Crystal record: Na2KBiF6 (Fm-3m)

This crystal was derived from Na2LiInF6 (Fm-3m) by replacing In by Sc, then replacing Li by K, then replacing Sc by Bi.

We optimised the atoms and lattice with plane-wave PBEsol in GPAW, keeping the symmetry. We then ran r2SCAN (GPAW) on the result. For comparison we relaxed it with the machine-learned potential PET-MAD-S 1.6.

Computing times, on virtual CPUs of a shared server
Method | k-points | One run
PBEsol (GPAW) | 5×5×5 | 84 s on 2 CPUs
r2SCAN (GPAW) | 5×5×5 | 4.1 min on 2 CPUs
PET-MAD-S 1.6 | n/a | under 1 s on 1 CPU
One run is the wall time to compute the 10-atom cell from scratch, at fixed geometry with those k-points, plus any analysis of its bands, orbitals and charges, which differs between methods.

A machine-learned potential finds that this structure, once disturbed, distorts and gains at least 224 meV per atom. Spin-orbit coupling is left out of the properties listed below, though the crystal holds Bi.

{"space_group": "Fm-3m (No. 225)", "abc_angstrom": [9.37, 9.37, 9.37], "angles": [90, 90, 90], "sites": [["K", "4b", 0, 0, 0.5], ["F", "24e", 0, 0, 0.2381], ["Na", "8c", 0.25, 0.25, 0.25], ["Bi", "4a", 0, 0, 0]]}

K has 6 F at 2.45 Å; Bi has 6 F at 2.23 Å.

Property | Method and value
Band gap (eV) | PBEsol gives 3.29, r2SCAN gives 3.79
Formation energy (eV/atom) | PBEsol gives −2.368, PET-MAD-S 1.6 gives −2.549
Volume per atom (Å³) | PBEsol gives 20.57, PET-MAD-S 1.6 gives 20.73
Harmonic-mean electron mass (m_e) | PBEsol gives 1.454, r2SCAN gives 1.421
Harmonic-mean hole mass (m_e) | PBEsol gives 1.70, r2SCAN gives 1.84
Highest TO phonon at Γ (cm⁻¹) | PBEsol gives 487, PET-MAD-S 1.6 gives 494

In PBEsol the gap is indirect; the valence edge is mainly F p and Bi s.

At 0 K, PBEsol finds it unstable, with imaginary vibration at the zone centre (down to 136i cm⁻¹).